Computed properties of Hf2Nb4B2C3 (C2)

Hf2Nb4B2C3 was derived from Hf2Nb4C5 (C2; itself made from Nb6C5 by substitution) by replacing 40% of the C by B in an ordered pattern.

Method
We optimised the atoms and lattice with plane-wave PBE in VASP, keeping the symmetry. For comparison we relaxed it with the machine-learned potential PET-OMat-S.

Computing times, on virtual CPUs of a shared server
Method | k-points | One run
PBE (VASP) | 7×7×6 | 3 min on 4 CPUs
PET-OMat-S | n/a | under 1 s on 1 CPU
One run is the wall time to compute the 11-atom cell from scratch, at fixed geometry with those k-points, plus any analysis of its bands, orbitals and charges, which differs between methods.

The density of states is a broadened average over interpolated bands, and can be 20% or more from the value at the Fermi level itself. The formation energy's elemental references include diamond-cubic C.

Structure
data_Hf2Nb4B2C3
_symmetry_space_group_name_H-M 'C2'
_symmetry_Int_Tables_number 5
_cell_length_a 5.66
_cell_length_b 9.669
_cell_length_c 5.605
_cell_angle_alpha 90
_cell_angle_beta 109.91
_cell_angle_gamma 90
loop_
_atom_site_label
_atom_site_fract_x
_atom_site_fract_y
_atom_site_fract_z
C1 0 0.5034 0.5
C2 0 0.3318 0
B1 0 0.6613 0
C3 0 0.1655 0.5
B2 0 0.8331 0.5
Nb1 0.2647 0.0002 0.7303
Nb2 0.2547 0.1729 0.254
Hf1 0.2366 0.3292 0.7529

Properties
Property | PBE | PET-OMat-S
Formation energy (eV/atom) | −0.705 | −0.675
Volume per atom (Å³) | 13.11 | 13.20
Bulk modulus (GPa) | n/a | 202
Density of states within 0.4 eV of E_F (states/eV per atom) | 0.33 | n/a

It has no band gap in PBE, and the states at the Fermi level are mainly Nb d.

Stability
At 0 K, PET-OMat-S finds no imaginary vibration at the zone centre. Its PBE energy of mixing from Hf2Nb4C5 and Hf2Nb4B5 in the C2 structure is −18 meV/atom.